Relaxed structures: Ti2P2O9

A uniaxial stress strained Ti2P2O9 along [010]. Positive strain is tensile. The atoms and the rest of the lattice relaxed, so that the only stress is the imposed one.

Ti2P2O9 (P21/c), relaxed in HSE06:
{"group": "P2_1/c", "cell": {"a": 5.171, "b": 11.144, "c": 14.512, "beta": 105.27}, "sites": [["O", "4e", 0.0685, 0.7473, 0.5214], ["O", "4e", 0.1094, 0.0848, 0.1235], ["O", "4e", 0.12, 0.0329, 0.777], ["O", "4e", 0.1787, 0.5749, 0.9331], ["O", "4e", 0.2454, 0.0646, 0.9528], ["O", "4e", 0.3027, 0.5749, 0.1108], ["O", "4e", 0.3055, 0.1854, 0.6399], ["O", "4e", 0.3731, 0.6255, 0.3842], ["O", "4e", 0.4498, 0.2073, 0.474], ["P", "4e", 0.1579, 0.5291, 0.3751], ["P", "4e", 0.2776, 0.6571, 0.023], ["Ti", "4e", 0.1477, 0.0556, 0.6545], ["Ti", "4e", 0.2819, 0.1844, 0.0486]]}

Ti2P2O9 (P21/c), relaxed in PBEsol:
{"group": "P2_1/c", "cell": {"a": 5.169, "b": 11.117, "c": 14.546, "beta": 106.21}, "sites": [["O", "4e", 0.0759, 0.7429, 0.5202], ["O", "4e", 0.1191, 0.0356, 0.7773], ["O", "4e", 0.1228, 0.0837, 0.1277], ["O", "4e", 0.1826, 0.5736, 0.9343], ["O", "4e", 0.2443, 0.0619, 0.9552], ["O", "4e", 0.3054, 0.5778, 0.1134], ["O", "4e", 0.3069, 0.1839, 0.639], ["O", "4e", 0.364, 0.6295, 0.3834], ["O", "4e", 0.4382, 0.2065, 0.4714], ["P", "4e", 0.1516, 0.53, 0.3747], ["P", "4e", 0.2839, 0.6586, 0.024], ["Ti", "4e", 0.1468, 0.0535, 0.6545], ["Ti", "4e", 0.2829, 0.1845, 0.0497]]}

Ti2P2O9 (P21/c), relaxed in r2SCAN:
{"group": "P2_1/c", "cell": {"a": 5.138, "b": 11.053, "c": 14.512, "beta": 107.59}, "sites": [["O", "4e", 0.0832, 0.7409, 0.5202], ["O", "4e", 0.1114, 0.0374, 0.7771], ["O", "4e", 0.1351, 0.0821, 0.1306], ["O", "4e", 0.1826, 0.5714, 0.9383], ["O", "4e", 0.2425, 0.0595, 0.9562], ["O", "4e", 0.3142, 0.1827, 0.6406], ["O", "4e", 0.3146, 0.5812, 0.1181], ["O", "4e", 0.3518, 0.6317, 0.3822], ["O", "4e", 0.4304, 0.2056, 0.4694], ["P", "4e", 0.143, 0.5301, 0.3737], ["P", "4e", 0.2904, 0.659, 0.0269], ["Ti", "4e", 0.15, 0.0523, 0.6552], ["Ti", "4e", 0.2855, 0.1844, 0.0505]]}

Ti2P2O9 (P21/c), -1.6% uniaxial strain along [010], relaxed in HSE06:
{"group": "P2_1/c", "cell": {"a": 5.171, "b": 10.959, "c": 14.573, "beta": 106.3}, "sites": [["O", "4e", 0.0741, 0.7436, 0.5199], ["O", "4e", 0.1154, 0.0363, 0.7773], ["O", "4e", 0.1207, 0.0827, 0.1265], ["O", "4e", 0.179, 0.5715, 0.9357], ["O", "4e", 0.2458, 0.0628, 0.9544], ["O", "4e", 0.3076, 0.5785, 0.114], ["O", "4e", 0.3083, 0.1838, 0.6404], ["O", "4e", 0.363, 0.6288, 0.3825], ["O", "4e", 0.4433, 0.2061, 0.4733], ["P", "4e", 0.1511, 0.5291, 0.3742], ["P", "4e", 0.282, 0.6577, 0.0241], ["Ti", "4e", 0.147, 0.0534, 0.6552], ["Ti", "4e", 0.2842, 0.184, 0.0498]]}

Ti2P2O9 (P21/c), -1.6% uniaxial strain along [010], relaxed in PBEsol:
{"group": "P2_1/c", "cell": {"a": 5.169, "b": 10.936, "c": 14.592, "beta": 107.17}, "sites": [["O", "4e", 0.0799, 0.7397, 0.5189], ["O", "4e", 0.1143, 0.0392, 0.7776], ["O", "4e", 0.1329, 0.082, 0.1306], ["O", "4e", 0.1822, 0.5702, 0.9369], ["O", "4e", 0.2445, 0.0599, 0.9568], ["O", "4e", 0.3096, 0.1823, 0.6398], ["O", "4e", 0.3112, 0.5814, 0.1167], ["O", "4e", 0.355, 0.6322, 0.3813], ["O", "4e", 0.4331, 0.2059, 0.471], ["P", "4e", 0.1452, 0.5299, 0.3737], ["P", "4e", 0.2876, 0.6593, 0.0252], ["Ti", "4e", 0.1463, 0.0512, 0.6552], ["Ti", "4e", 0.2855, 0.1841, 0.051]]}

Ti2P2O9 (P21/c), -1.6% uniaxial strain along [010], relaxed in r2SCAN:
{"group": "P2_1/c", "cell": {"a": 5.139, "b": 10.876, "c": 14.553, "beta": 108.5}, "sites": [["O", "4e", 0.0862, 0.738, 0.519], ["O", "4e", 0.1068, 0.0411, 0.7773], ["O", "4e", 0.1449, 0.0804, 0.1335], ["O", "4e", 0.1822, 0.5686, 0.9404], ["O", "4e", 0.2424, 0.0576, 0.9577], ["O", "4e", 0.3176, 0.1812, 0.6415], ["O", "4e", 0.3197, 0.5845, 0.1208], ["O", "4e", 0.3431, 0.6341, 0.38], ["O", "4e", 0.4262, 0.2053, 0.469], ["P", "4e", 0.1367, 0.5299, 0.3726], ["P", "4e", 0.2936, 0.6597, 0.0278], ["Ti", "4e", 0.1501, 0.0502, 0.656], ["Ti", "4e", 0.2884, 0.184, 0.0518]]}

Ti2P2O9 (P21/c), -0.8% uniaxial strain along [010], relaxed in HSE06:
{"group": "P2_1/c", "cell": {"a": 5.17, "b": 11.049, "c": 14.542, "beta": 105.89}, "sites": [["O", "4e", 0.0721, 0.7451, 0.5206], ["O", "4e", 0.1161, 0.0838, 0.1253], ["O", "4e", 0.1174, 0.0348, 0.7771], ["O", "4e", 0.1791, 0.5731, 0.9346], ["O", "4e", 0.2453, 0.0634, 0.9538], ["O", "4e", 0.3056, 0.5769, 0.1127], ["O", "4e", 0.3071, 0.1845, 0.6401], ["O", "4e", 0.3672, 0.6274, 0.3833], ["O", "4e", 0.4457, 0.2067, 0.4734], ["P", "4e", 0.1539, 0.5292, 0.3746], ["P", "4e", 0.2804, 0.6575, 0.0237], ["Ti", "4e", 0.1474, 0.0544, 0.6548], ["Ti", "4e", 0.2831, 0.1842, 0.0493]]}

Ti2P2O9 (P21/c), -0.8% uniaxial strain along [010], relaxed in PBEsol:
{"group": "P2_1/c", "cell": {"a": 5.168, "b": 11.024, "c": 14.57, "beta": 106.75}, "sites": [["O", "4e", 0.0783, 0.7412, 0.5195], ["O", "4e", 0.1165, 0.0374, 0.7774], ["O", "4e", 0.1283, 0.0828, 0.1293], ["O", "4e", 0.1823, 0.5716, 0.9358], ["O", "4e", 0.2443, 0.0608, 0.9561], ["O", "4e", 0.3083, 0.1831, 0.6394], ["O", "4e", 0.3089, 0.5797, 0.1154], ["O", "4e", 0.3592, 0.6309, 0.3824], ["O", "4e", 0.4352, 0.2061, 0.4711], ["P", "4e", 0.1482, 0.53, 0.3742], ["P", "4e", 0.2861, 0.6589, 0.0247], ["Ti", "4e", 0.1466, 0.0522, 0.6549], ["Ti", "4e", 0.2842, 0.1843, 0.0504]]}

Ti2P2O9 (P21/c), -0.8% uniaxial strain along [010], relaxed in r2SCAN:
{"group": "P2_1/c", "cell": {"a": 5.138, "b": 10.964, "c": 14.533, "beta": 108.06}, "sites": [["O", "4e", 0.0848, 0.7395, 0.5196], ["O", "4e", 0.109, 0.0391, 0.7772], ["O", "4e", 0.1401, 0.0813, 0.1321], ["O", "4e", 0.1825, 0.57, 0.9394], ["O", "4e", 0.2423, 0.0586, 0.9569], ["O", "4e", 0.316, 0.1819, 0.6411], ["O", "4e", 0.3172, 0.5828, 0.1195], ["O", "4e", 0.3474, 0.6329, 0.3811], ["O", "4e", 0.4281, 0.2054, 0.4691], ["P", "4e", 0.1397, 0.53, 0.3732], ["P", "4e", 0.2921, 0.6593, 0.0274], ["Ti", "4e", 0.1501, 0.0513, 0.6556], ["Ti", "4e", 0.2869, 0.1842, 0.0511]]}

Ti2P2O9 (P21/c), +0.8% uniaxial strain along [010], relaxed in HSE06:
{"group": "P2_1/c", "cell": {"a": 5.167, "b": 11.227, "c": 14.474, "beta": 105.05}, "sites": [["O", "4e", 0.0675, 0.7479, 0.5219], ["O", "4e", 0.1073, 0.0856, 0.1231], ["O", "4e", 0.1219, 0.0319, 0.7769], ["O", "4e", 0.1794, 0.5766, 0.9322], ["O", "4e", 0.2445, 0.0646, 0.9526], ["O", "4e", 0.3005, 0.5741, 0.1099], ["O", "4e", 0.3051, 0.1857, 0.6394], ["O", "4e", 0.3753, 0.6248, 0.3848], ["O", "4e", 0.4508, 0.2079, 0.4735], ["P", "4e", 0.1594, 0.5293, 0.3754], ["P", "4e", 0.2767, 0.6572, 0.0229], ["Ti", "4e", 0.1483, 0.0563, 0.6541], ["Ti", "4e", 0.2811, 0.1844, 0.0482]]}

Ti2P2O9 (P21/c), +0.8% uniaxial strain along [010], relaxed in PBEsol:
{"group": "P2_1/c", "cell": {"a": 5.174, "b": 11.202, "c": 14.531, "beta": 105.46}, "sites": [["O", "4e", 0.0725, 0.7448, 0.5208], ["O", "4e", 0.115, 0.0845, 0.1253], ["O", "4e", 0.1226, 0.0337, 0.7773], ["O", "4e", 0.183, 0.5756, 0.9323], ["O", "4e", 0.2455, 0.0632, 0.9542], ["O", "4e", 0.3004, 0.5754, 0.1108], ["O", "4e", 0.3042, 0.185, 0.6386], ["O", "4e", 0.3703, 0.6278, 0.3843], ["O", "4e", 0.4425, 0.207, 0.472], ["P", "4e", 0.1566, 0.5299, 0.3753], ["P", "4e", 0.2806, 0.6581, 0.023], ["Ti", "4e", 0.1459, 0.0548, 0.6541], ["Ti", "4e", 0.2814, 0.1846, 0.0489]]}

Ti2P2O9 (P21/c), +0.8% uniaxial strain along [010], relaxed in r2SCAN:
{"group": "P2_1/c", "cell": {"a": 5.136, "b": 11.141, "c": 14.486, "beta": 107.18}, "sites": [["O", "4e", 0.0815, 0.7423, 0.5209], ["O", "4e", 0.1136, 0.0356, 0.777], ["O", "4e", 0.1308, 0.0829, 0.1294], ["O", "4e", 0.1828, 0.573, 0.9372], ["O", "4e", 0.242, 0.0603, 0.9555], ["O", "4e", 0.3119, 0.5797, 0.1167], ["O", "4e", 0.3131, 0.1834, 0.6402], ["O", "4e", 0.3557, 0.6305, 0.3832], ["O", "4e", 0.4325, 0.2059, 0.4694], ["P", "4e", 0.1457, 0.5302, 0.3742], ["P", "4e", 0.2888, 0.6587, 0.0265], ["Ti", "4e", 0.1504, 0.0533, 0.6548], ["Ti", "4e", 0.2843, 0.1846, 0.0499]]}

Ti2P2O9 (P21/c), +1.6% uniaxial strain along [010], relaxed in HSE06:
{"group": "P2_1/c", "cell": {"a": 5.165, "b": 11.316, "c": 14.415, "beta": 105.05}, "sites": [["O", "4e", 0.0651, 0.7494, 0.5234], ["O", "4e", 0.1053, 0.0877, 0.1234], ["O", "4e", 0.1209, 0.0314, 0.7765], ["O", "4e", 0.1781, 0.5775, 0.9325], ["O", "4e", 0.2408, 0.0642, 0.9526], ["O", "4e", 0.3026, 0.5738, 0.1106], ["O", "4e", 0.3067, 0.1856, 0.6392], ["O", "4e", 0.3778, 0.6232, 0.3851], ["O", "4e", 0.4536, 0.2093, 0.4732], ["P", "4e", 0.1593, 0.5296, 0.3754], ["P", "4e", 0.2758, 0.6574, 0.0237], ["Ti", "4e", 0.1503, 0.0569, 0.6538], ["Ti", "4e", 0.281, 0.1845, 0.0479]]}

Ti2P2O9 (P21/c), +1.6% uniaxial strain along [010], relaxed in PBEsol:
{"group": "P2_1/c", "cell": {"a": 5.171, "b": 11.291, "c": 14.483, "beta": 105.29}, "sites": [["O", "4e", 0.0706, 0.746, 0.5217], ["O", "4e", 0.1126, 0.0857, 0.1251], ["O", "4e", 0.1233, 0.0328, 0.777], ["O", "4e", 0.1825, 0.5769, 0.9318], ["O", "4e", 0.2435, 0.0633, 0.9539], ["O", "4e", 0.3, 0.5746, 0.1104], ["O", "4e", 0.3047, 0.1853, 0.6383], ["O", "4e", 0.3729, 0.6265, 0.3848], ["O", "4e", 0.4446, 0.2078, 0.4718], ["P", "4e", 0.1576, 0.53, 0.3755], ["P", "4e", 0.2794, 0.6582, 0.0231], ["Ti", "4e", 0.1474, 0.0555, 0.6538], ["Ti", "4e", 0.281, 0.1848, 0.0486]]}

Ti2P2O9 (P21/c), +1.6% uniaxial strain along [010], relaxed in r2SCAN:
{"group": "P2_1/c", "cell": {"a": 5.142, "b": 11.229, "c": 14.485, "beta": 106.27}, "sites": [["O", "4e", 0.0782, 0.7442, 0.5212], ["O", "4e", 0.1183, 0.0333, 0.7771], ["O", "4e", 0.122, 0.0834, 0.1266], ["O", "4e", 0.1834, 0.5752, 0.9347], ["O", "4e", 0.244, 0.062, 0.9543], ["O", "4e", 0.3056, 0.577, 0.1133], ["O", "4e", 0.3095, 0.1846, 0.6397], ["O", "4e", 0.3627, 0.6289, 0.3844], ["O", "4e", 0.4369, 0.206, 0.4703], ["P", "4e", 0.1517, 0.53, 0.375], ["P", "4e", 0.2853, 0.6581, 0.0249], ["Ti", "4e", 0.1491, 0.0547, 0.6543], ["Ti", "4e", 0.2824, 0.1847, 0.049]]}

Ti2P2O9 (P21/c), +1.6% uniaxial strain along [010], other dimensions held, relaxed in HSE06:
{"group": "P2_1/c", "cell": {"a": 5.169, "b": 11.316, "c": 14.508, "beta": 105.48}, "sites": [["O", "4e", 0.0677, 0.7498, 0.5226], ["O", "4e", 0.1051, 0.0866, 0.122], ["O", "4e", 0.1202, 0.0293, 0.7761], ["O", "4e", 0.1769, 0.5768, 0.932], ["O", "4e", 0.241, 0.0662, 0.9512], ["O", "4e", 0.3036, 0.5728, 0.1093], ["O", "4e", 0.3059, 0.1859, 0.6396], ["O", "4e", 0.378, 0.623, 0.3864], ["O", "4e", 0.4515, 0.2074, 0.4742], ["P", "4e", 0.1592, 0.5292, 0.3755], ["P", "4e", 0.2771, 0.6564, 0.0229], ["Ti", "4e", 0.1521, 0.0565, 0.6542], ["Ti", "4e", 0.2798, 0.1848, 0.0476]]}

Ti2P2O9 (P21/c), +1.6% uniaxial strain along [010], other dimensions held, relaxed in PBEsol:
{"group": "P2_1/c", "cell": {"a": 5.169, "b": 11.291, "c": 14.544, "beta": 106.28}, "sites": [["O", "4e", 0.0743, 0.746, 0.5215], ["O", "4e", 0.1175, 0.0855, 0.1258], ["O", "4e", 0.1191, 0.0318, 0.7763], ["O", "4e", 0.1802, 0.5752, 0.933], ["O", "4e", 0.2402, 0.064, 0.9534], ["O", "4e", 0.3065, 0.5751, 0.1118], ["O", "4e", 0.3067, 0.1848, 0.6388], ["O", "4e", 0.3695, 0.6266, 0.3857], ["O", "4e", 0.4409, 0.2065, 0.472], ["P", "4e", 0.1534, 0.5298, 0.3751], ["P", "4e", 0.2827, 0.6575, 0.0238], ["Ti", "4e", 0.1511, 0.0546, 0.6543], ["Ti", "4e", 0.2809, 0.1851, 0.0487]]}

Ti2P2O9 (P21/c), +1.6% uniaxial strain along [010], other dimensions held, relaxed in r2SCAN:
{"group": "P2_1/c", "cell": {"a": 5.137, "b": 11.229, "c": 14.512, "beta": 107.6}, "sites": [["O", "4e", 0.0823, 0.744, 0.5215], ["O", "4e", 0.1119, 0.0329, 0.7761], ["O", "4e", 0.1298, 0.0836, 0.1285], ["O", "4e", 0.1807, 0.5733, 0.9368], ["O", "4e", 0.2394, 0.0619, 0.9542], ["O", "4e", 0.3135, 0.1838, 0.6405], ["O", "4e", 0.315, 0.5783, 0.1162], ["O", "4e", 0.3573, 0.6293, 0.3847], ["O", "4e", 0.4324, 0.2052, 0.4699], ["P", "4e", 0.1452, 0.5301, 0.3743], ["P", "4e", 0.2896, 0.6579, 0.0265], ["Ti", "4e", 0.1541, 0.0536, 0.655], ["Ti", "4e", 0.2832, 0.1851, 0.0493]]}
